Relaxed structures: Ba2TbSbO6

Films of Ba2TbSbO6 with (110) faces were cut to different thicknesses. Each has the bulk's composition, and bare surfaces. The in-plane lattice was held at the bulk's, and all atoms relaxed.

The (110) surface of Ba2TbSbO6 (Fm-3m), 6.0 Å film, spin-polarized, relaxed in PBEsol:
20
Lattice="5.9582 0 0 0 8.4261 0 0 0 18.7994" pbc="T T F"
O 1.406 0 6.884
O 4.552 0 6.884
Ba 0 1.846 7.946
Tb 2.979 4.213 7.919
Ba 0 6.58 7.946
Sb 2.979 0 7.965
O 2.979 2.047 8.064
O 2.979 6.379 8.064
O 1.347 4.213 9.193
O 4.612 4.213 9.193
O 1.632 0 9.606
O 4.326 0 9.606
O 0 2.166 10.736
O 0 6.26 10.736
Sb 0 4.213 10.835
Tb 0 0 10.88
Ba 2.979 2.367 10.853
Ba 2.979 6.059 10.853
O 1.573 4.213 11.916
O 4.385 4.213 11.916

The (110) surface of Ba2TbSbO6 (Fm-3m), 8.9 Å film, spin-polarized, relaxed in PBEsol:
30
Lattice="5.9582 0 0 0 8.4261 0 0 0 21.7784" pbc="T T F"
O 1.413 0 6.694
O 4.545 0 6.694
Sb 2.979 0 7.801
Ba 0 1.787 7.786
Ba 0 6.639 7.786
O 2.979 2.066 7.936
O 2.979 6.36 7.936
Tb 2.979 4.213 8.124
O 1.6 0 9.378
O 4.358 0 9.378
O 1.401 4.213 9.466
O 4.558 4.213 9.466
Tb 0 0 10.889
Ba 2.979 1.952 10.889
O 0 2.227 10.889
Sb 0 4.213 10.889
O 0 6.199 10.889
Ba 2.979 6.474 10.889
O 1.401 4.213 12.312
O 4.558 4.213 12.312
O 1.6 0 12.401
O 4.358 0 12.401
Tb 2.979 4.213 13.654
O 2.979 2.066 13.842
O 2.979 6.36 13.842
Sb 2.979 0 13.977
Ba 0 1.787 13.993
Ba 0 6.639 13.993
O 1.413 0 15.084
O 4.545 0 15.084
